Relaxed structures: TaNbW2Ru4Co8

In TaNbW2Ru4Co8, every Ta atom was replaced by Al, Ti or Mo. Each began in the structure of TaNbW2Ru4Co8, and the atoms and the lattice relaxed within its symmetry.

NbAlW2Ru4Co8 (I4mm), relaxed in PBEsol (VASP):
{"group": "I4mm", "cell": {"a": 5.174, "c": 14.504}, "sites": [["Al", "2a", 0, 0, 0.7586], ["Co", "4b", 0, 0.5, 0.2558], ["Co", "4b", 0, 0.5, 0.4931], ["Co", "8c", 0.2478, 0.2478, 0.8762], ["Nb", "2a", 0, 0, 0.2563], ["Ru", "8c", 0.2478, 0.2478, 0.6239], ["W", "2a", 0, 0, 0.489], ["W", "2a", 0, 0, 0.9979]]}

TiNbW2Ru4Co8 (I4mm), relaxed in PBEsol (VASP):
{"group": "I4mm", "cell": {"a": 5.182, "c": 14.522}, "sites": [["Co", "4b", 0, 0.5, 0.2566], ["Co", "4b", 0, 0.5, 0.4934], ["Co", "8c", 0.248, 0.248, 0.8766], ["Nb", "2a", 0, 0, 0.2566], ["Ru", "8c", 0.2486, 0.2486, 0.6231], ["Ti", "2a", 0, 0, 0.7566], ["W", "2a", 0, 0, 0.4922], ["W", "2a", 0, 0, 0.9955]]}

NbMoW2Ru4Co8 (I4mm), relaxed in PBEsol (VASP):
{"group": "I4mm", "cell": {"a": 5.186, "c": 14.521}, "sites": [["Co", "4b", 0, 0.5, 0.256], ["Co", "4b", 0, 0.5, 0.494], ["Co", "8c", 0.2461, 0.2461, 0.8761], ["Mo", "2a", 0, 0, 0.755], ["Nb", "2a", 0, 0, 0.2574], ["Ru", "8c", 0.2486, 0.2486, 0.6238], ["W", "2a", 0, 0, 0.4937], ["W", "2a", 0, 0, 0.9941]]}
